TiWRuC (P-6m2)

TiWRuC was modelled from HfWRuC (P-6m2; itself made from Nb2AlC by substitution) by replacing Hf by Ti.

Structure relaxed by r2SCAN in a DFT program. Relaxed separately: PBEsol and the machine-learned potential PET-MAD-S 1.6.

Computing times, on virtual CPUs of a shared Intel Xeon (Granite Rapids) server
Method | k-points | One run
r2SCAN | 15×15×3 | 1.8 min on 1 CPU
PBEsol | 15×15×3 | 85 s on 1 CPU
PET-MAD-S 1.6 | n/a | under 1 s on 1 CPU
One run is the wall time to compute the 8-atom cell from scratch, at fixed geometry with those k-points, plus any analysis of its bands, orbitals and charges, which differs between methods.

The density of states is a broadened average over interpolated bands, and can be 20% or more from the value at the Fermi level itself. The formation energy's elemental references include diamond-cubic C.

Property | r2SCAN | PBEsol | PET-MAD-S 1.6
Formation energy (eV/atom) | −0.403 | −0.384 | −0.415
Volume per atom (Å³) | 12.63 | 12.42 | 12.64
Bulk modulus (GPa) | n/a | 278 | 254
Density of states at E_F (states/eV per atom) | 0.48 | 0.52 | n/a
Shear modulus (GPa) | n/a | 110 | 103
Debye temperature from elasticity (K) | n/a | 446 | 433
Highest phonon at Γ (cm⁻¹) | n/a | 684 | 667

It has no band gap in r2SCAN, and the states at the Fermi level are mainly Ru d, Ti d and W d.

At 0 K, PBEsol finds an imaginary vibration in a supercell of 144 atoms, which may only come from too few k-points.

The crystal is hexagonal (P-6m2). Its primitive cell in extended XYZ format, in Å:
8
Lattice="2.9586 0 0 -1.4793 2.5622 0 0 0 13.3241" pbc="T T T"
C 0 0 9.932
C 0 0 3.392
Ru 0 1.708 6.662
Ru 1.479 0.854 0
Ti 1.479 0.854 4.618
Ti 1.479 0.854 8.706
W 0 1.708 11.175
W 0 1.708 2.149